Crystal record: NbV2Zn (Ama2)

This crystal was modelled from NbV2Ga (Ama2; itself made from V3Ga by substitution) by replacing Ga by Zn.

Method
Quantum ESPRESSO relaxed the cell in PBE, with GBRV 1.5 ultrasoft PBE pseudopotentials, cutoffs of 50 Ry for the orbitals and 400 Ry for the density, and Gaussian smearing of 0.1 eV. That geometry also served for MS2 (VASP) and LDA (VASP). A copy was also relaxed with the machine-learned potential PET-OMat-S.

Computing times, on virtual CPUs of a shared server
Method | k-points | One run
PBE (Quantum ESPRESSO) | 7×7×7 | 5 min on 16 CPUs
LDA (VASP) | 7×7×7 | not given
MS2 (VASP) | 7×7×7 | not given
PET-OMat-S | n/a | under 1 s on 1 CPU
One run is the wall time to compute the 8-atom cell from scratch, at fixed geometry with those k-points, plus any analysis of its bands, orbitals and charges, which differs between methods.

The density of states is a broadened average over interpolated bands, and can be 20% or more from the value at the Fermi level itself. The spins were started parallel, and another order may lie lower.

Structure
The crystal is orthorhombic (Ama2). Its primitive cell in POSCAR format:
NbV2Zn
1.0
4.9261 0 0
0 3.4928 3.4413
0 -3.4928 3.4413
V Zn Nb
4 2 2
Direct
0.75 0.9905 0.7476
0.25 0.7476 0.9905
0.5 0.505 0.505
0 0.505 0.505
0.25 0.9948 0.5034
0.75 0.5034 0.9948
0.75 0.9987 0.255
0.25 0.255 0.9987

Stability
At 0 K, PET-OMat-S finds no imaginary vibration in a supercell of 64 atoms. In PBE it is unstable against its elements.

Properties
Formation energy (eV/atom): PBE gives 0.055, PET-OMat-S gives 0.056
Spin moment per atom (μB): PBE gives 0.07, MS2 gives 0.51, LDA gives 0.00
Volume per atom (Å³): PBE gives 14.80, PET-OMat-S gives 14.96
Bulk modulus (GPa): PET-OMat-S gives 146
Density of states at E_F (states/eV per atom): PBE gives 1.66, MS2 gives 0.97, LDA gives 1.71

It has no band gap in PBE, and the states at the Fermi level are mainly V d.